Computed properties of TaS2H (R3m)

The starting structure is a calculated one from the Alexandria database (agm005677103).

Method
We optimised the atoms and lattice with plane-wave HSE06+D3 in VASP, keeping the symmetry. We then ran G0W0@HSE06 (VASP) and RPA@r2SCAN (VASP) on the result. For comparison we relaxed it with r2SCAN+D3(BJ) (our DFT code).

Computing times, on virtual CPUs of a shared AMD EPYC server
Method | k-points | One run
HSE06+D3 (VASP) | 4×4×4 | not given
r2SCAN+D3(BJ) (our DFT code) | 10×10×10 | 35 s on 1 CPU
SCAN+rVV10 (VASP) | 10×10×10 | not given
SCAN (GPAW) | 10×10×10 | not given
DSH (VASP) | 6×6×6 | not given
G0W0@HSE06 (VASP) | 5×5×5 | not given
RPA@r2SCAN (VASP) | n/a | not given
One run is the wall time to compute the 4-atom cell from scratch, at fixed geometry with those k-points, plus any analysis of its bands, orbitals and charges, which differs between methods. One run of DSH (VASP) leaves out the run for its permittivity. Semilocal runs correct the energies, forces and stresses of HSE06+D3 (VASP) for a coarse k-mesh, and a single run's time leaves them out. The RPA's time for a cell covers about twenty starts of its program, on the primitive cell and several k-meshes, which count as one run.

The G0W0@HSE06 k-mesh misses a band edge, which was reached by a step of 0.13 eV along the r2SCAN+D3(BJ) bands. The formation energy's elemental references include the S8 molecule. The RPA's numerical error is about 5 meV per atom in a crystal with a clear gap and 15 in one without, or at times three times that, so it doesn't resolve smaller differences. HSE06+D3 (VASP): In tests on layered crystals, this functional mostly had a layer's own lattice within 1%, but put the layers 2 to 3% too far apart. The HSE06+D3 k-mesh is coarse, which can put its gap about 0.1 eV off.

Structure
Trigonal, R3m (No. 160, hexagonal axes), with a = 3.305 Å, c = 19.168 Å
H 3a (0, 0, 0.3333)
S 3a (0, 0, 0.5823), 3a (0, 0, 0.7511)
Ta 3a (0, 0, 0.0001)

Properties
Property | Method and value
Band gap (eV) | HSE06+D3 gives 2.83, G0W0@HSE06 gives 3.16, r2SCAN+D3(BJ) gives 2.24
Formation energy (eV/atom) | r2SCAN+D3(BJ) gives −1.073, RPA@r2SCAN gives −1.038
Volume per atom (Å³) | HSE06+D3 gives 15.11, r2SCAN+D3(BJ) gives 15.02
Harmonic-mean electron mass (m_e) | r2SCAN+D3(BJ) gives 0.661
Harmonic-mean hole mass (m_e) | r2SCAN+D3(BJ) gives 0.82
Highest TO phonon at Γ (cm⁻¹) | HSE06+D3 gives 1529, r2SCAN+D3(BJ) gives 1471

In HSE06+D3 the gap is indirect. QSGW in the program VASP has no result, as its cycles of GW didn't settle.

Stability
At 0 K, HSE06+D3 finds no imaginary vibration at the zone centre.